TlHHfF6 (P1)

TlHHfF6 was derived from TlHSnF6 (P1) by replacing Sn by Hf.

Method
We optimised the atoms and lattice with plane-wave PBEsol in our DFT code. We then ran the hybrid HSE06 (our DFT code) on the result. For comparison we relaxed it with the machine-learned potential SevenNet-0.

Computing times, on virtual CPUs of a shared AMD EPYC server
Method | k-points | One run
PBEsol (our DFT code) | 6×5×5 | 83 s on 1 CPU
TM (VASP) | 6×5×5 | not given
r2SCAN (VASP) | 6×5×5 | not given
HSE06 (our DFT code) | 3×3×3 | 55 s on 1 CPU
DD-r2SCANH (VASP) | 3×3×3 | not given
SevenNet-0 | n/a | under 1 s on 1 CPU
One run is the wall time to compute the 9-atom cell from scratch, at fixed geometry with those k-points, plus any analysis of its bands, orbitals and charges, which differs between methods. One run of DD-r2SCANH (VASP) leaves out the run for its permittivity.

An atom moved by 1.2 Å as the cell relaxed, so its bonds may not be those that it was built with. The cell's proportions changed by 32% as it relaxed. Spin-orbit coupling is left out of the properties listed below, though the crystal holds Tl.

Structure
The crystal is triclinic (P1). Its primitive cell in fractional coordinates:
a, b, c = 5.127, 6.354, 5.555 Å; α, β, γ = 94.87°, 85.42°, 114.59°
H 0.3287 0.515 0.351
F 0.085 0.4439 0.3109
F 0.3861 0.2907 0.7795
F 0.5613 0.5741 0.3871
F 0.5222 0.1416 0.276
F 0.9638 0.6386 0.7273
F 0.8084 0.1234 0.6847
Hf 0.7127 0.3526 0.552
Tl 0.9898 0.9782 0.052

Stability
At 0 K, PBEsol finds no imaginary vibration at the zone centre.

Properties
Band gap (eV): PBEsol gives 5.71, HSE06 gives 6.84
Formation energy (eV/atom): PBEsol gives −2.834, SevenNet-0 gives −2.865
Volume per atom (Å³): PBEsol gives 18.20, SevenNet-0 gives 18.45
Mean static permittivity: PBEsol gives 9.8

In PBEsol the gap is indirect; the valence edge is mainly Tl s and F p. In GPAW, PBEsol gives a volume per atom of 17.77 Å³. The hybrid DD-r2SCANH in the program VASP disagrees on the band gap, giving 9.28 eV. Local-orbital BLYP in the program SIESTA has no result, as its relaxation didn't settle in 14 steps. r2SCAN in our DFT code has no result, as its relaxation didn't settle in 14 steps.